K2LiScBr6 (I4/m)

The starting structure is a calculated one from the Open Quantum Materials Database.

Structure relaxed by r2SCAN in our DFT code. Also run on that structure: the hybrid HSE06 (VASP). Relaxed separately: PBEsol (our DFT code) and the machine-learned potential PET-OMat-S.

Computing times, on virtual CPUs of a shared AMD EPYC server
Method | k-points | One run
r2SCAN (our DFT code) | 5×5×5 | 57 s on 1 CPU
PBEsol (our DFT code) | 5×5×5 | 34 s on 1 CPU
r2SCAN+D3(BJ)-ATM (our DFT code) | 5×5×5 | 77 s on 2 CPUs
r2SCAN50 (VASP) | 3×3×3 | not given
HSE06 (VASP) | 3×3×3 | not given
PET-OMat-S | n/a | under 1 s on 1 CPU
One run is the wall time to compute the 10-atom cell from scratch, at fixed geometry with those k-points, plus any analysis of its bands, orbitals and charges, which differs between methods.

The formation energy's elemental references include the Br2 molecule.

data_K2LiScBr6
_symmetry_space_group_name_H-M 'I4/m'
_symmetry_Int_Tables_number 87
_cell_length_a 7.353
_cell_length_b 7.353
_cell_length_c 10.976
_cell_angle_alpha 90
_cell_angle_beta 90
_cell_angle_gamma 90
loop_
_atom_site_label
_atom_site_fract_x
_atom_site_fract_y
_atom_site_fract_z
Li1 0 0 0
K1 0 0.5 0.25
Sc1 0 0 0.5
Br1 0 0 0.2576
Br2 0.1937 0.3115 0

K has 8 Br at 3.39 to 3.68 Å; Li has 6 Br at 2.70 to 2.83 Å; Sc has 6 Br at 2.64 to 2.66 Å.

At 0 K, r2SCAN finds a vibration that is very soft or unstable.

Property | r2SCAN | HSE06 | PBEsol | PET-OMat-S
Band gap (eV) | 3.55 | 4.57 | 3.14 | n/a
Formation energy (eV/atom) | −2.053 | n/a | −1.848 | −1.840
Volume per atom (Å³) | 29.67 | n/a | 28.64 | 30.70
Mean static permittivity | 13.3 | n/a | 13.0 | n/a
Mean electronic permittivity | 3.24 | n/a | 3.60 | n/a

In r2SCAN the gap is direct; the valence edge is mainly Br p; the conduction edge is mainly Sc d. r2SCAN50 typically makes a semiconductor's gap 2.2 eV too wide. The hybrid r2SCAN50 in the program VASP disagrees on the band gap, giving 7.68 eV.